Relaxed structures: Al2PAsO8

Shear strain was applied to Al2PAsO8 between [001] and [100]. The strain is the decrease of the right angle between them, in hundredths of a radian. Indices refer to the conventional cell of the ordered crystal (Cmmm). Only the atoms relaxed in the strained cells.

Al2PAsO8 (Cmmm), relaxed in HSE06 (our DFT code):
{"group": "Cmmm", "cell": {"a": 5.881, "b": 6.271, "c": 5.489}, "sites": [["Al", "4l", 0, 0.5, 0.2438], ["As", "2d", 0, 0, 0.5], ["O", "4g", 0.2132, 0.5, 0], ["O", "4h", 0.1995, 0.5, 0.5], ["O", "8n", 0, 0.1838, 0.2359], ["P", "2a", 0, 0, 0]]}

Al2PAsO8 (Cmmm), relaxed in LDA (VASP):
{"group": "Cmmm", "cell": {"a": 5.871, "b": 6.199, "c": 5.521}, "sites": [["Al", "4l", 0, 0.5, 0.2431], ["As", "2d", 0, 0, 0.5], ["O", "4g", 0.2131, 0.5, 0], ["O", "4h", 0.1977, 0.5, 0.5], ["O", "8n", 0, 0.1868, 0.2347], ["P", "2a", 0, 0, 0]]}

Al2PAsO8 (Cmmm), +1.2% shear strain between [001] and [100], relaxed in HSE06 (our DFT code):
{"group": "C2/m", "cell": {"a": 5.882, "b": 6.271, "c": 5.489, "beta": 90.69}, "sites": [["Al", "4i", 0.0001, 0.5, 0.7562], ["As", "2c", 0, 0, 0.5], ["O", "4i", 0.1995, 0.5, 0.5001], ["O", "4i", 0.2132, 0.5, 0.0001], ["O", "8j", 0.0005, 0.1838, 0.2359], ["P", "2a", 0, 0, 0]]}

Al2PAsO8 (Cmmm), +1.2% shear strain between [001] and [100], relaxed in PBEsol (our DFT code):
{"group": "C2/m", "cell": {"a": 5.905, "b": 6.277, "c": 5.539, "beta": 90.69}, "sites": [["Al", "4i", 0, 0.5, 0.7566], ["As", "2c", 0, 0, 0.5], ["O", "4i", 0.1982, 0.5, 0.5002], ["O", "4i", 0.2127, 0.5, 0.0002], ["O", "8j", 0.0006, 0.1855, 0.2351], ["P", "2a", 0, 0, 0]]}

Al2PAsO8 (Cmmm), +1.2% shear strain between [001] and [100], relaxed in r2SCAN (our DFT code):
{"group": "C2/m", "cell": {"a": 5.891, "b": 6.264, "c": 5.517, "beta": 90.69}, "sites": [["Al", "4i", 0.0001, 0.5, 0.7562], ["As", "2c", 0, 0, 0.5], ["O", "4i", 0.199, 0.5, 0.5001], ["O", "4i", 0.2129, 0.5, 0.0001], ["O", "8j", 0.0005, 0.1852, 0.2358], ["P", "2a", 0, 0, 0]]}

Al2PAsO8 (Cmmm), +1.2% shear strain between [001] and [100], relaxed in LDA (VASP):
{"group": "C2/m", "cell": {"a": 5.871, "b": 6.199, "c": 5.522, "beta": 90.69}, "sites": [["Al", "4i", 0, 0.5, 0.7569], ["As", "2c", 0, 0, 0.5], ["O", "4i", 0.1977, 0.5, 0.5003], ["O", "4i", 0.2131, 0.5, 0.0003], ["O", "8j", 0.0006, 0.1868, 0.2347], ["P", "2a", 0, 0, 0]]}

Al2PAsO8 (Cmmm), +2.4% shear strain between [001] and [100], relaxed in HSE06 (our DFT code):
{"group": "C2/m", "cell": {"a": 5.882, "b": 6.271, "c": 5.489, "beta": 91.38}, "sites": [["Al", "4i", 0.0001, 0.5, 0.7562], ["As", "2c", 0, 0, 0.5], ["O", "4i", 0.1996, 0.5, 0.5002], ["O", "4i", 0.2133, 0.5, 0.0003], ["O", "8j", 0.001, 0.1839, 0.2359], ["P", "2a", 0, 0, 0]]}

Al2PAsO8 (Cmmm), +2.4% shear strain between [001] and [100], relaxed in PBEsol (our DFT code):
{"group": "C2/m", "cell": {"a": 5.905, "b": 6.277, "c": 5.539, "beta": 91.38}, "sites": [["Al", "4i", 0.0001, 0.5, 0.7566], ["As", "2c", 0, 0, 0.5], ["O", "4i", 0.1982, 0.5, 0.5003], ["O", "4i", 0.2128, 0.5, 0.0005], ["O", "8j", 0.0012, 0.1855, 0.2351], ["P", "2a", 0, 0, 0]]}

Al2PAsO8 (Cmmm), +2.4% shear strain between [001] and [100], relaxed in r2SCAN (our DFT code):
{"group": "C2/m", "cell": {"a": 5.891, "b": 6.264, "c": 5.518, "beta": 91.38}, "sites": [["Al", "4i", 0.0001, 0.5, 0.7562], ["As", "2c", 0, 0, 0.5], ["O", "4i", 0.1991, 0.5, 0.5002], ["O", "4i", 0.213, 0.5, 0.0003], ["O", "8j", 0.0011, 0.1852, 0.2358], ["P", "2a", 0, 0, 0]]}

Al2PAsO8 (Cmmm), +2.4% shear strain between [001] and [100], relaxed in LDA (VASP):
{"group": "C2/m", "cell": {"a": 5.871, "b": 6.199, "c": 5.522, "beta": 91.38}, "sites": [["Al", "4i", 0.0001, 0.5, 0.7569], ["As", "2c", 0, 0, 0.5], ["O", "4i", 0.1978, 0.5, 0.5005], ["O", "4i", 0.2132, 0.5, 0.0006], ["O", "8j", 0.0013, 0.1869, 0.2347], ["P", "2a", 0, 0, 0]]}

Al2PAsO8 (Cmmm), +3.6% shear strain between [001] and [100], relaxed in HSE06 (our DFT code):
{"group": "C2/m", "cell": {"a": 5.882, "b": 6.271, "c": 5.49, "beta": 92.06}, "sites": [["Al", "4i", 0.0002, 0.5, 0.7562], ["As", "2c", 0, 0, 0.5], ["O", "4i", 0.1996, 0.5, 0.5002], ["O", "4i", 0.2134, 0.5, 0.0004], ["O", "8j", 0.0016, 0.1839, 0.2359], ["P", "2a", 0, 0, 0]]}

Al2PAsO8 (Cmmm), +3.6% shear strain between [001] and [100], relaxed in PBEsol (our DFT code):
{"group": "C2/m", "cell": {"a": 5.905, "b": 6.277, "c": 5.54, "beta": 92.06}, "sites": [["Al", "4i", 0.0001, 0.5, 0.7566], ["As", "2c", 0, 0, 0.5], ["O", "4i", 0.1983, 0.5, 0.5005], ["O", "4i", 0.2129, 0.5, 0.0007], ["O", "8j", 0.0019, 0.1856, 0.2351], ["P", "2a", 0, 0, 0]]}

Al2PAsO8 (Cmmm), +3.6% shear strain between [001] and [100], relaxed in r2SCAN (our DFT code):
{"group": "C2/m", "cell": {"a": 5.891, "b": 6.264, "c": 5.518, "beta": 92.06}, "sites": [["Al", "4i", 0.0001, 0.5, 0.7562], ["As", "2c", 0, 0, 0.5], ["O", "4i", 0.1991, 0.5, 0.5003], ["O", "4i", 0.2131, 0.5, 0.0004], ["O", "8j", 0.0016, 0.1853, 0.2358], ["P", "2a", 0, 0, 0]]}

Al2PAsO8 (Cmmm), +3.6% shear strain between [001] and [100], relaxed in LDA (VASP):
{"group": "C2/m", "cell": {"a": 5.872, "b": 6.199, "c": 5.522, "beta": 92.06}, "sites": [["Al", "4i", 0.0001, 0.5, 0.7569], ["As", "2c", 0, 0, 0.5], ["O", "4i", 0.1978, 0.5, 0.5008], ["O", "4i", 0.2133, 0.5, 0.001], ["O", "8j", 0.0019, 0.1869, 0.2347], ["P", "2a", 0, 0, 0]]}
